Relaxed structures: Sr2CaSbBr3

In Sr2CaSbBr3, a fraction x of the Br atoms was replaced by Cl. Every composition used one cell of 7 atoms with 3 of these sites, and the atoms and the lattice relaxed.

Sr2CaSbBr3 (P4/mmm), relaxed in PBEsol+D3 (SIESTA):
{"group": "P4/mmm", "cell": {"a": 6.258, "c": 6.111}, "sites": [["Br", "1d", 0.5, 0.5, 0.5], ["Br", "2f", 0, 0.5, 0], ["Ca", "1a", 0, 0, 0], ["Sb", "1b", 0, 0, 0.5], ["Sr", "2e", 0, 0.5, 0.5]]}

Sr2CaSbBr2Cl (P4/mmm), relaxed in PBEsol (our DFT code):
{"group": "P4/mmm", "cell": {"a": 6.228, "c": 6.156}, "sites": [["Br", "2f", 0, 0.5, 0], ["Ca", "1a", 0, 0, 0], ["Cl", "1d", 0.5, 0.5, 0.5], ["Sb", "1b", 0, 0, 0.5], ["Sr", "2e", 0, 0.5, 0.5]]}

Sr2CaSbBr2Cl (P4/mmm), relaxed in r2SCAN+D4 (our DFT code):
{"group": "P4/mmm", "cell": {"a": 6.28, "c": 6.211}, "sites": [["Br", "2f", 0, 0.5, 0], ["Ca", "1a", 0, 0, 0], ["Cl", "1d", 0.5, 0.5, 0.5], ["Sb", "1b", 0, 0, 0.5], ["Sr", "2e", 0, 0.5, 0.5]]}

Sr2CaSbBr2Cl (P4/mmm), relaxed in PBEsol+D3 (SIESTA):
{"group": "P4/mmm", "cell": {"a": 6.18, "c": 6.129}, "sites": [["Br", "2f", 0, 0.5, 0], ["Ca", "1a", 0, 0, 0], ["Cl", "1d", 0.5, 0.5, 0.5], ["Sb", "1b", 0, 0, 0.5], ["Sr", "2e", 0, 0.5, 0.5]]}

Sr2CaSbBrCl2 (P4/mmm), unstable to distortion according to a learned potential, relaxed in PBEsol (our DFT code):
{"group": "P4/mmm", "cell": {"a": 6.281, "c": 5.944}, "sites": [["Br", "1d", 0.5, 0.5, 0.5], ["Ca", "1a", 0, 0, 0], ["Cl", "2f", 0, 0.5, 0], ["Sb", "1b", 0, 0, 0.5], ["Sr", "2e", 0, 0.5, 0.5]]}

Sr2CaSbBrCl2 (P4/mmm), unstable to distortion according to a learned potential, relaxed in PBEsol+D3 (SIESTA):
{"group": "P4/mmm", "cell": {"a": 6.236, "c": 5.921}, "sites": [["Br", "1d", 0.5, 0.5, 0.5], ["Ca", "1a", 0, 0, 0], ["Cl", "2f", 0, 0.5, 0], ["Sb", "1b", 0, 0, 0.5], ["Sr", "2e", 0, 0.5, 0.5]]}

Sr2CaSbCl3 (P4/mmm), unstable to distortion according to a learned potential, relaxed in PBEsol (our DFT code):
{"group": "P4/mmm", "cell": {"a": 6.192, "c": 5.96}, "sites": [["Ca", "1a", 0, 0, 0], ["Cl", "1d", 0.5, 0.5, 0.5], ["Cl", "2f", 0, 0.5, 0], ["Sb", "1b", 0, 0, 0.5], ["Sr", "2e", 0, 0.5, 0.5]]}

Sr2CaSbCl3 (P4/mmm), unstable to distortion according to a learned potential, relaxed in PBEsol+D3 (SIESTA):
{"group": "P4/mmm", "cell": {"a": 6.15, "c": 5.94}, "sites": [["Ca", "1a", 0, 0, 0], ["Cl", "1d", 0.5, 0.5, 0.5], ["Cl", "2f", 0, 0.5, 0], ["Sb", "1b", 0, 0, 0.5], ["Sr", "2e", 0, 0.5, 0.5]]}
